Relaxed structures: GeN2

In GeN2, one Ge atom in 16 was replaced by O, Nb or Rh. All runs used one cell of 48 atoms, in which the atoms and the lattice relaxed.

GeN2 (Pa-3), relaxed in r2SCAN+D3(BJ)-ATM:
{"group": "Pa-3", "cell": {"a": 4.669}, "sites": [["Ge", "4b", 0, 0, 0.5], ["N", "8c", 0.0898, 0.0898, 0.0898]]}

O substituting for Ge in GeN2 (Pa-3), 1 in 16, relaxed in r2SCAN:
{"group": "R-3", "cell": {"a": 13.23, "c": 8.126}, "sites": [["Ge", "9e", 0, 0.5, 0], ["Ge", "18f", 0, 0.7508, 0.9996], ["Ge", "18f", 0.0823, 0.9168, 0.6677], ["N", "6c", 0, 0, 0.4104], ["N", "18f", 0.0001, 0.5001, 0.4104], ["N", "18f", 0.0246, 0.6378, 0.1356], ["N", "18f", 0.0252, 0.1426, 0.1422], ["N", "18f", 0.0306, 0.2204, 0.4716], ["N", "18f", 0.0544, 0.8593, 0.195], ["O", "3a", 0, 0, 0]]}

O substituting for Ge in GeN2 (Pa-3), 1 in 16, relaxed in PBEsol:
{"group": "R-3", "cell": {"a": 13.245, "c": 8.134}, "sites": [["Ge", "9e", 0, 0.5, 0], ["Ge", "18f", 0.0001, 0.7509, 0.9995], ["Ge", "18f", 0.0822, 0.9168, 0.6678], ["N", "6c", 0, 0, 0.4116], ["N", "18f", 0.0001, 0.5001, 0.4115], ["N", "18f", 0.0253, 0.6381, 0.136], ["N", "18f", 0.0256, 0.1421, 0.1418], ["N", "18f", 0.0302, 0.2207, 0.4719], ["N", "18f", 0.0547, 0.86, 0.1946], ["O", "3a", 0, 0, 0]]}

O substituting for Ge in GeN2 (Pa-3), 1 in 16, relaxed in r2SCAN+D3(BJ)-ATM:
{"group": "R-3", "cell": {"a": 13.203, "c": 8.108}, "sites": [["Ge", "9e", 0, 0.5, 0], ["Ge", "18f", 0, 0.7509, 0.9996], ["Ge", "18f", 0.0823, 0.9168, 0.6677], ["N", "6c", 0, 0, 0.4104], ["N", "18f", 0.0001, 0.5001, 0.4103], ["N", "18f", 0.0246, 0.6377, 0.1356], ["N", "18f", 0.0251, 0.1425, 0.142], ["N", "18f", 0.0306, 0.2204, 0.4715], ["N", "18f", 0.0543, 0.8592, 0.1951], ["O", "3a", 0, 0, 0]]}

Nb substituting for Ge in GeN2 (Pa-3), 1 in 16, spin-polarized, relaxed in r2SCAN:
48
Lattice="4.6982 4.7208 4.7061 -4.6837 4.7093 -4.7092 -4.7125 -4.7238 4.7234" pbc="T T T"
N -4.283 4.269 -2.643
Ge -4.696 2.33 -2.318
Ge -2.332 4.723 -2.317
N -1.934 2.785 -1.94
N -7.356 0.506 -0.482
N -2.797 0.42 -0.415
N -4.276 2.761 -0.4
N -2.769 5.144 -0.408
Ge -4.696 -0.006 0.009
Ge -2.353 2.361 0.011
Ge -0.001 4.707 0.001
Nb -9.253 -0.064 0.077
N -6.661 -0.414 0.42
N -5.118 1.931 0.444
N -0.429 1.989 0.433
N -1.937 4.29 0.423
N -0.428 6.594 0.424
N -4.296 -0.432 1.942
N -2.774 1.933 1.939
N 1.915 1.94 1.934
N -4.284 4.292 1.927
N 0.432 4.296 1.942
N 1.923 6.67 1.922
Ge -2.331 4.725 2.328
Ge 2.348 4.723 2.35
Ge -4.719 -2.361 2.361
Ge -2.367 -0.003 2.362
Ge -4.709 2.33 2.356
Ge -0.011 2.375 2.363
N -1.939 -1.928 2.773
N -5.136 0.408 2.779
N -0.443 0.424 2.847
N -1.947 2.782 2.785
N 2.759 2.78 2.774
N -0.414 5.13 2.773
N -4.3 -1.906 4.301
N -2.781 0.414 4.297
N -4.306 2.669 4.274
N 0.4 2.782 4.291
Ge -2.342 -2.323 4.716
Ge -0.016 0.003 4.733
Ge -2.35 2.327 4.705
Ge 2.328 2.364 4.713
N -1.946 -0.422 5.143
N -0.437 1.951 5.14
N 2.737 4.299 5.119
N 1.912 1.949 6.646
N -0.454 0.432 7.456

Nb substituting for Ge in GeN2 (Pa-3), 1 in 16, spin-polarized, relaxed in PBEsol:
48
Lattice="4.7002 4.7299 4.7101 -4.6805 4.7105 -4.7104 -4.7192 -4.7302 4.7294" pbc="T T T"
N -4.298 4.283 -2.637
Ge -4.697 2.33 -2.317
Ge -2.333 4.73 -2.319
N -1.939 2.784 -1.949
N -7.356 0.507 -0.482
N -2.786 0.413 -0.408
N -4.281 2.756 -0.393
N -2.763 5.143 -0.401
Ge -4.691 -0.008 0.009
Ge -2.349 2.36 0.011
Ge 0 4.709 0.001
Nb -9.231 -0.084 0.088
N -6.691 -0.41 0.415
N -5.114 1.935 0.442
N -0.415 1.978 0.424
N -1.94 4.296 0.42
N -0.423 6.598 0.421
N -4.305 -0.431 1.949
N -2.77 1.941 1.947
N 1.92 1.95 1.941
N -4.289 4.3 1.943
N 1.93 6.687 1.928
N 0.43 4.305 1.951
Ge -2.331 4.729 2.33
Ge -4.723 -2.368 2.367
Ge -2.367 -0.001 2.364
Ge -4.712 2.329 2.363
Ge -0.012 2.376 2.365
Ge 2.353 4.731 2.355
N -1.948 -1.934 2.769
N -5.135 0.4 2.776
N -1.955 2.781 2.784
N 2.754 2.78 2.771
N -0.407 5.13 2.773
N -0.444 0.423 2.853
N -4.31 -1.917 4.313
N -2.781 0.409 4.308
N -4.325 2.666 4.289
N 0.393 2.782 4.303
Ge -2.348 -2.321 4.721
Ge -0.018 0.004 4.742
Ge -2.355 2.331 4.71
Ge 2.33 2.371 4.718
N -1.955 -0.415 5.147
N -0.434 1.962 5.144
N 2.756 4.32 5.113
N 1.915 1.961 6.656
N -0.446 0.424 7.475

Nb substituting for Ge in GeN2 (Pa-3), 1 in 16, spin-polarized, relaxed in r2SCAN+D3(BJ)-ATM:
48
Lattice="4.6882 4.7109 4.6959 -4.6736 4.6993 -4.6989 -4.7025 -4.7139 4.7131" pbc="T T T"
N -4.273 4.258 -2.637
Ge -4.686 2.325 -2.313
Ge -2.328 4.713 -2.312
N -1.929 2.779 -1.935
N -7.339 0.506 -0.482
N -2.791 0.419 -0.415
N -4.267 2.756 -0.4
N -2.764 5.134 -0.407
Ge -4.686 -0.006 0.009
Ge -2.348 2.356 0.011
Ge -0.001 4.697 0.001
Nb -9.234 -0.064 0.076
N -6.647 -0.414 0.419
N -5.107 1.926 0.444
N -0.429 1.985 0.433
N -1.932 4.281 0.423
N -0.427 6.579 0.424
N -4.286 -0.432 1.937
N -2.768 1.928 1.934
N 1.911 1.935 1.929
N -4.274 4.282 1.923
N 0.432 4.286 1.937
N 1.918 6.655 1.918
Ge -2.326 4.715 2.323
Ge 2.342 4.713 2.345
Ge -4.709 -2.356 2.356
Ge -2.362 -0.003 2.356
Ge -4.699 2.325 2.352
Ge -0.011 2.37 2.358
N -1.935 -1.923 2.767
N -5.126 0.407 2.773
N -0.443 0.424 2.841
N -1.942 2.777 2.78
N 2.754 2.775 2.768
N -0.414 5.12 2.767
N -4.29 -1.901 4.291
N -2.775 0.413 4.287
N -4.296 2.662 4.264
N 0.4 2.777 4.281
Ge -2.337 -2.318 4.706
Ge -0.016 0.003 4.723
Ge -2.345 2.322 4.695
Ge 2.323 2.359 4.703
N -1.941 -0.422 5.133
N -0.436 1.947 5.13
N 2.731 4.288 5.109
N 1.907 1.944 6.631
N -0.454 0.432 7.44

Rh substituting for Ge in GeN2 (Pa-3), 1 in 16, spin-polarized, relaxed in r2SCAN:
{"group": "R-3", "cell": {"a": 13.267, "c": 8.117}, "sites": [["Ge", "9e", 0, 0.5, 0], ["Ge", "18f", 0, 0.75, 0.9995], ["Ge", "18f", 0.083, 0.9164, 0.6668], ["N", "6c", 0, 0, 0.4106], ["N", "18f", 0.0002, 0.5001, 0.5893], ["N", "18f", 0.0241, 0.6374, 0.1366], ["N", "18f", 0.0248, 0.1391, 0.1389], ["N", "18f", 0.0299, 0.2202, 0.4712], ["N", "18f", 0.0546, 0.857, 0.1975], ["Rh", "3a", 0, 0, 0]]}

Rh substituting for Ge in GeN2 (Pa-3), 1 in 16, spin-polarized, relaxed in PBEsol:
{"group": "R-3", "cell": {"a": 13.28, "c": 8.124}, "sites": [["Ge", "9e", 0, 0.5, 0], ["Ge", "18f", 0, 0.2499, 0.0005], ["Ge", "18f", 0.0829, 0.9164, 0.667], ["N", "6c", 0, 0, 0.4117], ["N", "18f", 0.0002, 0.5001, 0.5883], ["N", "18f", 0.0248, 0.6378, 0.1369], ["N", "18f", 0.0255, 0.1387, 0.1384], ["N", "18f", 0.0295, 0.2205, 0.4715], ["N", "18f", 0.0549, 0.8577, 0.1972], ["Rh", "3a", 0, 0, 0]]}

Rh substituting for Ge in GeN2 (Pa-3), 1 in 16, spin-polarized, relaxed in r2SCAN+D3(BJ)-ATM:
{"group": "R-3", "cell": {"a": 13.239, "c": 8.101}, "sites": [["Ge", "9e", 0, 0.5, 0], ["Ge", "18f", 0, 0.7499, 0.9995], ["Ge", "18f", 0.083, 0.9164, 0.6668], ["N", "6c", 0, 0, 0.4105], ["N", "18f", 0.0002, 0.5001, 0.5895], ["N", "18f", 0.024, 0.6374, 0.1366], ["N", "18f", 0.0247, 0.139, 0.1389], ["N", "18f", 0.0299, 0.2201, 0.4711], ["N", "18f", 0.0546, 0.8569, 0.1976], ["Rh", "3a", 0, 0, 0]]}
